Trigonal CrTi2SiC4 from first principles

This crystal was built from WTi2SiC4 (P3m1; itself made from SiC by substitution) by replacing W by Cr.

VASP relaxed the cell in r2SCAN, with PBE PAW potentials (C, Si, Ti_sv, Cr), a 520 eV cutoff, Gaussian smearing of 0.1 eV. A copy was also relaxed with PBEsol (GPAW) and the machine-learned potential PET-OMat-S.

Computing times, on virtual CPUs of a shared Intel Xeon server
Method | k-points | One run
r2SCAN (VASP) | 13×13×3 | not given
PBEsol (GPAW) | 13×13×3 | 2.4 min on 4 CPUs
MS1 (VASP) | 13×13×3 | not given
SCAN (VASP) | 13×13×3 | not given
HSE06 (VASP) | 14×14×4 | not given
HSE12s (VASP) | 7×7×2 | not given
PET-OMat-S | n/a | under 1 s on 1 CPU
PBEsol+DMFT (w2dynamics) | 16×16×4 | not given
One run is the wall time to compute the 8-atom cell from scratch, at fixed geometry with those k-points, plus any analysis of its bands, orbitals and charges, which differs between methods. HSE06 (VASP) takes its exact exchange from every second k-point along each axis. DMFT's k-points and times are for primitive cells, which can have fewer atoms, and one run covers its bands and all the iterations of its loop.

The formation energy's elemental references include diamond-cubic C. Bulk CrTi2SiC4 was computed with parallel spins. At its relaxed geometry under PBEsol, one antiparallel start ends about 185 meV per magnetic atom higher, and no other order was tried. That test may not hold for r2SCAN, which finds much larger moments.

data_CrTi2SiC4
_symmetry_space_group_name_H-M 'P3m1'
_symmetry_Int_Tables_number 156
_cell_length_a 3.246
_cell_length_b 3.246
_cell_length_c 10.442
_cell_angle_alpha 90
_cell_angle_beta 90
_cell_angle_gamma 120
loop_
_atom_site_label
_atom_site_fract_x
_atom_site_fract_y
_atom_site_fract_z
C1 0 0 0.7636
C2 0.6667 0.3333 0.2355
C3 0.3333 0.6667 0.4984
C4 0.3333 0.6667 0.9934
Si1 0 0 0.9431
Ti1 0.6667 0.3333 0.4338
Ti2 0.3333 0.6667 0.6968
Cr1 0.3333 0.6667 0.1874

Method | Formation energy (eV/atom) | Spin moment per atom (μB) | Volume per atom (Å³) | Bulk modulus (GPa)
r2SCAN | −0.128 | 0.25 | 11.91 | n/a
PBEsol | 0.051 | 0.24 | 11.64 | n/a
PET-OMat-S | 0.003 | n/a | 11.93 | 169

It has no band gap in r2SCAN. Dynamical mean-field theory (PBEsol+DMFT in w2dynamics; U = 4.5 eV and J = 0.7 eV on Cr d; U = 3.7 eV and J = 0.57 eV on Ti d) describes the paramagnet at 600 K. Such results depend on U and J. The paramagnet is a bad metal, in which d electrons of Cr scatter too strongly to form quasiparticles, so it has no mass enhancement. It has unscreened d moments of up to 1.6 μB.

At 0 K, PET-OMat-S finds no imaginary vibration in a supercell of 32 atoms.